Tetragonal Mo3Co from first principles

Mo3Co was derived from Fe3Co (P4/mmm) by replacing Fe by Mo.

How was it computed?
Quantum ESPRESSO relaxed the cell in PBE, with GBRV 1.5 ultrasoft PBE pseudopotentials, cutoffs of 45 Ry for the orbitals and 360 Ry for the density, and Gaussian smearing of 0.1 eV. That geometry also served for r2SCAN (VASP). A copy was also relaxed with the machine-learned potential PET-OMat-S.

Computing times, on virtual CPUs of a shared server
Method | k-points | One run
PBE (Quantum ESPRESSO) | 10×10×14 | 82 s on 8 CPUs
r2SCAN (VASP) | 10×10×14 | not given
PET-OMat-S | n/a | 1 s on 1 CPU
One run is the wall time to compute the 4-atom cell from scratch, at fixed geometry with those k-points, plus any analysis of its bands, orbitals and charges, which differs between methods.

A machine-learned potential finds that this structure, once disturbed, distorts and gains at least 33 meV per atom. The density of states is a broadened average over interpolated bands, and can be 20% or more from the value at the Fermi level itself. The Fermi velocity is from interpolated bands, which at times puts it 10 to 20% too low. Bulk Mo3Co was computed with parallel spins. At its relaxed geometry under PBE, one antiparallel start ends about 30 meV per magnetic atom higher, and no other order was tried.

What does the calculation predict?
Property | PBE | PET-OMat-S | r2SCAN
Formation energy (eV/atom) | 0.173 | 0.163 | n/a
Spin moment per atom (μB) | 0.50 | n/a | 0.62
Volume per atom (Å³) | 14.63 | 14.65 | n/a
Bulk modulus (GPa) | n/a | 230 | n/a
Density of states at E_F (states/eV per atom) | 1.12 | n/a | 0.73
Mean Fermi velocity (10⁵ m/s) | 3.5 | n/a | 4.6

It has no band gap in PBE, and the states at the Fermi level are mainly Mo d and Co d. Local-orbital PBEsol in the program CP2K has no result, as it didn't converge within the allowed steps.

What is known of its stability?
At 0 K, PET-OMat-S finds it unstable, with imaginary vibration in a supercell of 64 atoms (down to 124i cm⁻¹). In PBE it is unstable against its elements.

Where are the atoms?
{"space_group": "P4/mmm (No. 123)", "abc_angstrom": [4.288, 4.288, 3.182], "angles": [90, 90, 90], "sites": [["Mo", "1c", 0.5, 0.5, 0], ["Mo", "2e", 0, 0.5, 0.5], ["Co", "1a", 0, 0, 0]]}